Relaxed structures: Mn2GeS4

One point defect at a time was put into Mn2GeS4: S vacancy; Ge-on-Mn antisite. The perfect cell has 28 atoms. Its lattice was held, and the atoms relaxed.

Mn2GeS4 (Fd-3m), spin-polarized, relaxed in r2SCAN:
{"group": "Fd-3m", "origin": 2, "cell": {"a": 10.282}, "sites": [["Ge", "8a", 0.125, 0.125, 0.125], ["Mn", "16d", 0, 0, 0.5], ["S", "32e", 0.0026, 0.0026, 0.7474]]}

Mn2GeS4 (Fd-3m), spin-polarized, relaxed in PBEsol:
{"group": "Fd-3m", "origin": 2, "cell": {"a": 9.787}, "sites": [["Ge", "8b", 0.125, 0.125, 0.625], ["Mn", "16c", 0, 0, 0], ["S", "32e", 0.0158, 0.0158, 0.2342]]}

A neutral S vacancy in Mn2GeS4 (Fd-3m), 28-atom cell, spin-polarized, relaxed in r2SCAN:
27
Lattice="0 -5.1408 -5.1408 0 -5.1408 5.1408 -10.2815 0 0" pbc="T T T"
Mn -3.777 -3.873 -3.873
Mn -6.412 -6.371 -3.807
S -6.352 -3.844 -3.844
S -8.895 -6.379 -3.726
S -1.284 -3.732 -3.732
Ge -7.77 -2.582 -2.582
S -1.244 -6.506 -1.365
Mn -4.126 -1.354 -1.354
Mn -1.298 -4.064 -1.327
S -3.775 -3.817 -1.309
S -8.895 -8.867 -1.238
Mn -6.412 -8.948 -1.231
Mn -8.912 -6.374 -1.233
S -6.363 -6.387 -1.246
S -9.086 -3.81 -1.171
S -6.523 -1.245 -1.245
Ge -0.092 -0.122 -0.122
Ge -5.096 -5.082 0.059
Mn -1.298 -6.468 1.076
S -1.226 -3.927 1.214
S -3.836 -1.256 1.155
S -3.775 -6.45 1.324
S -9.086 -6.312 1.33
S -6.403 -3.791 1.349
Mn -8.971 -3.74 1.401
Ge -2.613 -2.644 2.497
S -3.836 -3.985 3.885

A neutral S vacancy in Mn2GeS4 (Fd-3m), 28-atom cell, spin-polarized, relaxed in PBEsol (doubtful):
27
Lattice="0 -4.8935 -4.8935 0 -4.8935 4.8935 -9.7871 0 0" pbc="T T T"
S -5.989 -3.769 -3.769
S -3.911 -5.788 -3.593
S -8.49 -6.18 -3.544
Mn -3.413 -3.411 -3.411
S -1.026 -3.442 -3.442
Ge -7.491 -2.5 -2.5
S -6.521 -6.313 -1.419
S -1.33 -6.329 -1.436
S -8.49 -8.438 -1.286
Mn -8.9 -6.127 -1.234
Mn -1.07 -4.19 -1.186
S -3.185 -3.277 -1.05
S -6.12 -1.119 -1.119
S -8.676 -3.883 -0.964
Mn -3.762 -1 -1
S -3.911 -8.486 -0.894
Ge -0.29 -0.174 -0.174
Ge -4.703 -4.967 -0.073
Mn -1.07 -6.08 0.703
S -8.676 -5.857 1.011
S -0.828 -3.903 0.991
Mn -6.215 -1.222 1.199
Mn -8.376 -3.567 1.327
S -6.091 -3.531 1.363
S -3.185 -5.944 1.617
Ge -2.815 -2.877 2.017
Mn -6.215 -3.694 3.671

A neutral Ge-on-Mn antisite in Mn2GeS4 (Fd-3m), 28-atom cell, spin-polarized, relaxed in r2SCAN:
{"group": "P2/m", "cell": {"a": 7.27, "b": 7.27, "c": 10.282, "beta": 90.0}, "sites": [["Ge", "1d", 0.5, 0, 0], ["Ge", "2m", 0.2476, 0, 0.3773], ["Ge", "2n", 0.2469, 0.5, 0.127], ["Mn", "1a", 0, 0, 0], ["Mn", "1f", 0, 0.5, 0.5], ["Mn", "1h", 0.5, 0.5, 0.5], ["Mn", "4o", 0.2505, 0.2501, 0.7489], ["S", "2m", 0.0052, 0, 0.7521], ["S", "2m", 0.4963, 0, 0.7511], ["S", "2n", 0.0073, 0.5, 0.7457], ["S", "2n", 0.4969, 0.5, 0.7479], ["S", "4o", 0.2491, 0.2456, 0.9971], ["S", "4o", 0.2492, 0.2566, 0.5028]]}

A neutral Ge-on-Mn antisite in Mn2GeS4 (Fd-3m), 28-atom cell, spin-polarized, relaxed in PBEsol:
{"group": "P2/m", "cell": {"a": 6.92, "b": 6.92, "c": 9.787, "beta": 90.0}, "sites": [["Ge", "1d", 0.5, 0, 0], ["Ge", "2m", 0.2498, 0, 0.3763], ["Ge", "2n", 0.2513, 0.5, 0.127], ["Mn", "1a", 0, 0, 0], ["Mn", "1f", 0, 0.5, 0.5], ["Mn", "1h", 0.5, 0.5, 0.5], ["Mn", "4o", 0.2433, 0.2551, 0.7448], ["S", "2m", 0.0288, 0, 0.7653], ["S", "2m", 0.4565, 0, 0.7488], ["S", "2n", 0.0266, 0.5, 0.7307], ["S", "2n", 0.4625, 0.5, 0.7318], ["S", "4o", 0.2327, 0.2284, 0.9781], ["S", "4o", 0.2482, 0.2842, 0.5128]]}
